Relaxed structures: CoV

A uniaxial stress strained CoV along [110]. Positive strain is tensile. The atoms and the rest of the lattice relaxed, so that the only stress is the imposed one.

CoV (Pm-3m), spin-polarized, relaxed in PBEsol (VASP):
{"group": "Pm-3m", "cell": {"a": 2.857}, "sites": [["Co", "1b", 0.5, 0.5, 0.5], ["V", "1a", 0, 0, 0]]}

CoV (Pm-3m), spin-polarized, relaxed in LDA (GPAW):
{"group": "Pm-3m", "cell": {"a": 2.827}, "sites": [["Co", "1b", 0.5, 0.5, 0.5], ["V", "1a", 0, 0, 0]]}

CoV (Pm-3m), spin-polarized, relaxed in OFR2 (VASP):
{"group": "Pm-3m", "cell": {"a": 2.868}, "sites": [["Co", "1b", 0.5, 0.5, 0.5], ["V", "1a", 0, 0, 0]]}

CoV (Pm-3m), spin-polarized, relaxed in LAK (VASP):
{"group": "Pm-3m", "cell": {"a": 2.944}, "sites": [["Co", "1b", 0.5, 0.5, 0.5], ["V", "1a", 0, 0, 0]]}

CoV (Pm-3m), -1% uniaxial strain along [110], spin-polarized, relaxed in PBEsol (VASP):
{"group": "Cmmm", "cell": {"a": 4.0, "b": 4.036, "c": 2.88}, "sites": [["Co", "2c", 0, 0.5, 0.5], ["V", "2a", 0, 0, 0]]}

CoV (Pm-3m), -1% uniaxial strain along [110], spin-polarized, relaxed in OFR2 (VASP):
{"group": "Cmmm", "cell": {"a": 4.015, "b": 4.06, "c": 2.883}, "sites": [["Co", "2c", 0, 0.5, 0.5], ["V", "2a", 0, 0, 0]]}

CoV (Pm-3m), -1% uniaxial strain along [110], spin-polarized, relaxed in LAK (VASP):
{"group": "Cmmm", "cell": {"a": 4.122, "b": 4.168, "c": 2.956}, "sites": [["Co", "2c", 0, 0.5, 0.5], ["V", "2a", 0, 0, 0]]}

CoV (Pm-3m), -0.5% uniaxial strain along [110], spin-polarized, relaxed in PBEsol (VASP):
{"group": "Cmmm", "cell": {"a": 4.02, "b": 4.038, "c": 2.868}, "sites": [["Co", "2c", 0, 0.5, 0.5], ["V", "2a", 0, 0, 0]]}

CoV (Pm-3m), -0.5% uniaxial strain along [110], spin-polarized, relaxed in OFR2 (VASP):
{"group": "Cmmm", "cell": {"a": 4.036, "b": 4.058, "c": 2.875}, "sites": [["Co", "2c", 0, 0.5, 0.5], ["V", "2a", 0, 0, 0]]}

CoV (Pm-3m), -0.5% uniaxial strain along [110], spin-polarized, relaxed in LAK (VASP):
{"group": "Cmmm", "cell": {"a": 4.143, "b": 4.166, "c": 2.95}, "sites": [["Co", "2c", 0, 0.5, 0.5], ["V", "2a", 0, 0, 0]]}

CoV (Pm-3m), +0.5% uniaxial strain along [110], spin-polarized, relaxed in PBEsol (VASP):
{"group": "Cmmm", "cell": {"a": 4.041, "b": 4.06, "c": 2.846}, "sites": [["Co", "2c", 0, 0.5, 0.5], ["V", "2a", 0, 0, 0]]}

CoV (Pm-3m), +0.5% uniaxial strain along [110], spin-polarized, relaxed in OFR2 (VASP):
{"group": "Cmmm", "cell": {"a": 4.053, "b": 4.076, "c": 2.861}, "sites": [["Co", "2c", 0, 0.5, 0.5], ["V", "2a", 0, 0, 0]]}

CoV (Pm-3m), +0.5% uniaxial strain along [110], spin-polarized, relaxed in LAK (VASP):
{"group": "Cmmm", "cell": {"a": 4.161, "b": 4.184, "c": 2.938}, "sites": [["Co", "2c", 0, 0.5, 0.5], ["V", "2a", 0, 0, 0]]}

CoV (Pm-3m), +1% uniaxial strain along [110], spin-polarized, relaxed in PBEsol (VASP):
{"group": "Cmmm", "cell": {"a": 4.041, "b": 4.08, "c": 2.835}, "sites": [["Co", "2c", 0, 0.5, 0.5], ["V", "2a", 0, 0, 0]]}

CoV (Pm-3m), +1% uniaxial strain along [110], spin-polarized, relaxed in OFR2 (VASP):
{"group": "Cmmm", "cell": {"a": 4.05, "b": 4.096, "c": 2.854}, "sites": [["Co", "2c", 0, 0.5, 0.5], ["V", "2a", 0, 0, 0]]}

CoV (Pm-3m), +1% uniaxial strain along [110], spin-polarized, relaxed in LAK (VASP):
{"group": "Cmmm", "cell": {"a": 4.159, "b": 4.205, "c": 2.933}, "sites": [["Co", "2c", 0, 0.5, 0.5], ["V", "2a", 0, 0, 0]]}

CoV (Pm-3m), +1% uniaxial strain along [110], other dimensions held, spin-polarized, relaxed in PBEsol (VASP):
{"group": "Cmmm", "cell": {"a": 4.04, "b": 4.08, "c": 2.857}, "sites": [["Co", "2c", 0, 0.5, 0.5], ["V", "2a", 0, 0, 0]]}

CoV (Pm-3m), +1% uniaxial strain along [110], other dimensions held, spin-polarized, relaxed in LDA (GPAW):
{"group": "Cmmm", "cell": {"a": 3.998, "b": 4.038, "c": 2.827}, "sites": [["Co", "2c", 0, 0.5, 0.5], ["V", "2a", 0, 0, 0]]}

CoV (Pm-3m), +1% uniaxial strain along [110], other dimensions held, spin-polarized, relaxed in OFR2 (VASP):
{"group": "Cmmm", "cell": {"a": 4.056, "b": 4.096, "c": 2.868}, "sites": [["Co", "2c", 0, 0.5, 0.5], ["V", "2a", 0, 0, 0]]}

CoV (Pm-3m), +1% uniaxial strain along [110], other dimensions held, spin-polarized, relaxed in LAK (VASP):
{"group": "Cmmm", "cell": {"a": 4.163, "b": 4.205, "c": 2.944}, "sites": [["Co", "2c", 0, 0.5, 0.5], ["V", "2a", 0, 0, 0]]}
